Relaxed structures: Sc2ZrCoCu2Al3

Films of Sc2ZrCoCu2Al3 with (010) faces were cut to different thicknesses. Each has the bulk's composition, and bare surfaces. Indices refer to the conventional cell of the ordered crystal (Amm2). On the hexagonal axes of the simpler crystal in which Sc and Zr aren't told apart, (010) is of the type {10-10}. The in-plane lattice was held at the bulk's, and all atoms relaxed.

The (010) surface of Sc2ZrCoCu2Al3 (Amm2), 5.7 Å film, relaxed in r2SCAN:
9
Lattice="6.4631 0 0 0 3.9882 0 0 0 17.6123" pbc="T T F"
Sc 3.178 0 6.671
Cu 5.168 1.994 7
Al 1.126 1.994 7.482
Co 2.043 0 8.806
Zr 5.798 0 8.806
Al 3.46 1.994 8.806
Al 1.126 1.994 10.13
Cu 5.168 1.994 10.612
Sc 3.178 0 10.941

The (010) surface of Sc2ZrCoCu2Al3 (Amm2), 5.7 Å film, relaxed in PBEsol:
9
Lattice="6.4457 0 0 0 3.9446 0 0 0 17.6123" pbc="T T F"
Sc 3.173 0 6.676
Cu 5.153 1.972 6.997
Al 1.117 1.972 7.477
Co 2.049 0 8.806
Zr 5.767 0 8.806
Al 3.463 1.972 8.806
Al 1.117 1.972 10.135
Cu 5.153 1.972 10.615
Sc 3.173 0 10.936

The (010) surface of Sc2ZrCoCu2Al3 (Amm2), 11.3 Å film, relaxed in r2SCAN:
18
Lattice="6.4631 0 0 0 3.9882 0 0 0 23.2693" pbc="T T F"
Sc 3.122 0 6.662
Cu 5.137 1.994 6.959
Al 1.103 1.994 7.51
Co 2.013 0 8.769
Zr 5.776 0 8.773
Al 3.479 1.994 8.827
Al 1.171 1.994 10.161
Cu 5.183 1.994 10.687
Sc 3.261 0 11.11
Sc 0.03 0 12.159
Cu 1.952 1.994 12.582
Al 4.402 1.994 13.108
Al 0.247 1.994 14.442
Zr 2.544 0 14.496
Co 5.244 0 14.5
Al 4.335 1.994 15.759
Cu 1.906 1.994 16.311
Sc 6.353 0 16.607

The (010) surface of Sc2ZrCoCu2Al3 (Amm2), 11.3 Å film, relaxed in PBEsol:
18
Lattice="6.4457 0 0 0 3.9446 0 0 0 23.2693" pbc="T T F"
Sc 3.127 0 6.688
Cu 5.121 1.972 6.978
Al 1.094 1.972 7.51
Co 2.008 0 8.774
Zr 5.757 0 8.788
Al 3.481 1.972 8.847
Al 1.162 1.972 10.168
Cu 5.169 1.972 10.697
Sc 3.246 0 11.113
Sc 0.023 0 12.157
Cu 1.946 1.972 12.572
Al 4.384 1.972 13.101
Al 0.258 1.972 14.422
Zr 2.534 0 14.481
Co 5.231 0 14.495
Al 4.317 1.972 15.759
Cu 1.899 1.972 16.291
Sc 6.35 0 16.582

The (010) surface of Sc2ZrCoCu2Al3 (Amm2), 17.0 Å film, relaxed in r2SCAN:
27
Lattice="6.4631 0 0 0 3.9882 0 0 0 28.9263" pbc="T T F"
Sc 3.119 0 6.653
Cu 5.137 1.994 6.95
Al 1.102 1.994 7.496
Co 2.015 0 8.764
Zr 5.775 0 8.758
Al 3.478 1.994 8.82
Al 1.162 1.994 10.15
Cu 5.181 1.994 10.676
Sc 3.261 0 11.118
Sc 6.462 0 12.16
Cu 1.93 1.994 12.566
Al 4.393 1.994 13.114
Zr 2.542 0 14.463
Co 5.154 0 14.463
Al 0.244 1.994 14.463
Al 4.393 1.994 15.813
Cu 1.93 1.994 16.36
Sc 6.462 0 16.766
Sc 3.261 0 17.808
Cu 5.181 1.994 18.25
Al 1.162 1.994 18.777
Al 3.478 1.994 20.106
Co 2.015 0 20.162
Zr 5.775 0 20.168
Al 1.102 1.994 21.43
Cu 5.137 1.994 21.977
Sc 3.119 0 22.273

The (010) surface of Sc2ZrCoCu2Al3 (Amm2), 17.0 Å film, relaxed in PBEsol:
27
Lattice="6.4457 0 0 0 3.9446 0 0 0 28.9263" pbc="T T F"
Sc 3.126 0 6.693
Cu 5.123 1.972 6.981
Al 1.095 1.972 7.51
Co 2.013 0 8.783
Zr 5.757 0 8.784
Al 3.482 1.972 8.855
Al 1.155 1.972 10.17
Cu 5.169 1.972 10.697
Sc 3.25 0 11.134
Sc 6.44 0 12.173
Cu 1.919 1.972 12.573
Al 4.373 1.972 13.111
Zr 2.53 0 14.463
Co 5.131 0 14.463
Al 0.248 1.972 14.463
Al 4.373 1.972 15.815
Cu 1.919 1.972 16.353
Sc 6.44 0 16.754
Sc 3.25 0 17.792
Cu 5.169 1.972 18.229
Al 1.155 1.972 18.756
Co 2.013 0 20.144
Zr 5.757 0 20.142
Al 3.482 1.972 20.072
Al 1.095 1.972 21.416
Cu 5.123 1.972 21.945
Sc 3.126 0 22.234

The (010) surface of Sc2ZrCoCu2Al3 (Amm2), 22.6 Å film, relaxed in r2SCAN:
36
Lattice="6.4631 0 0 0 3.9882 0 0 0 34.5833" pbc="T T F"
Sc 3.117 0 6.652
Cu 5.132 1.994 6.946
Al 1.097 1.994 7.491
Co 2.011 0 8.755
Zr 5.77 0 8.756
Al 3.473 1.994 8.815
Al 1.16 1.994 10.143
Cu 5.181 1.994 10.666
Sc 3.261 0 11.114
Sc -0.001 0 12.151
Cu 1.932 1.994 12.556
Al 4.393 1.994 13.105
Zr 2.539 0 14.455
Co 5.152 0 14.452
Al 0.244 1.994 14.456
Al 4.391 1.994 15.806
Cu 1.934 1.994 16.344
Sc 0.009 0 16.77
Sc 3.241 0 17.813
Cu 5.166 1.994 18.239
Al 1.16 1.994 18.777
Co 1.921 0 20.132
Zr 5.771 0 20.128
Al 3.475 1.994 20.127
Al 1.162 1.994 21.478
Cu 5.163 1.994 22.028
Sc 3.231 0 22.433
Sc 0.029 0 23.469
Cu 1.949 1.994 23.917
Al 4.391 1.994 24.441
Zr 2.538 0 25.828
Co 5.243 0 25.828
Al 0.242 1.994 25.768
Al 4.328 1.994 27.092
Cu 1.901 1.994 27.637
Sc 6.349 0 27.931

The (010) surface of Sc2ZrCoCu2Al3 (Amm2), 22.6 Å film, relaxed in PBEsol:
36
Lattice="6.4457 0 0 0 3.9446 0 0 0 34.5833" pbc="T T F"
Sc 3.125 0 6.702
Cu 5.12 1.972 6.989
Al 1.092 1.972 7.516
Co 2.011 0 8.787
Zr 5.754 0 8.793
Al 3.479 1.972 8.861
Al 1.154 1.972 10.175
Cu 5.169 1.972 10.7
Sc 3.251 0 11.142
Sc 6.442 0 12.175
Cu 1.922 1.972 12.575
Al 4.374 1.972 13.116
Zr 2.528 0 14.467
Co 5.132 0 14.465
Al 0.249 1.972 14.47
Al 4.373 1.972 15.822
Cu 1.925 1.972 16.349
Sc 0.006 0 16.772
Sc 3.229 0 17.811
Cu 5.148 1.972 18.235
Al 1.15 1.972 18.761
Co 1.909 0 20.118
Zr 5.751 0 20.117
Al 3.472 1.972 20.114
Al 1.151 1.972 21.467
Cu 5.145 1.972 22.008
Sc 3.219 0 22.408
Sc 0.028 0 23.441
Cu 1.946 1.972 23.883
Al 4.377 1.972 24.408
Al 0.256 1.972 25.723
Zr 2.531 0 25.791
Co 5.234 0 25.796
Al 4.315 1.972 27.067
Cu 1.897 1.972 27.594
Sc 6.348 0 27.882
